Relaxed structures: Zr2TiCo3Cu6

The Ti and Zr atoms of Zr2TiCo3Cu6 were arranged in different patterns on the sites that they share. All patterns used one cell of 24 atoms with 6 of these sites, and the atoms and the lattice relaxed.

Zr2TiCo3Cu6 (Cmmm), relaxed in PBEsol:
{"group": "Cmmm", "cell": {"a": 8.151, "b": 14.981, "c": 5.009}, "sites": [["Co", "2b", 0, 0.5, 0], ["Co", "2d", 0, 0, 0.5], ["Co", "4i", 0, 0.1715, 0], ["Co", "4j", 0, 0.3325, 0.5], ["Cu", "8m", 0.25, 0.25, 0.244], ["Cu", "16r", 0.2453, 0.4151, 0.2463], ["Ti", "4i", 0, 0.333, 0], ["Zr", "2a", 0, 0, 0], ["Zr", "2c", 0, 0.5, 0.5], ["Zr", "4j", 0, 0.1669, 0.5]]}

Zr2TiCo3Cu6 (Cmcm), relaxed in PBEsol:
{"group": "Cmcm", "cell": {"a": 8.158, "b": 14.958, "c": 5.012}, "sites": [["Co", "4c", 0, 0.0787, 0.25], ["Co", "4c", 0, 0.2456, 0.75], ["Co", "4c", 0, 0.4176, 0.25], ["Cu", "8e", 0.2417, 0, 0], ["Cu", "16h", 0.2452, 0.1651, 0.5033], ["Ti", "4c", 0, 0.0825, 0.75], ["Zr", "4c", 0, 0.25, 0.25], ["Zr", "4c", 0, 0.416, 0.75]]}
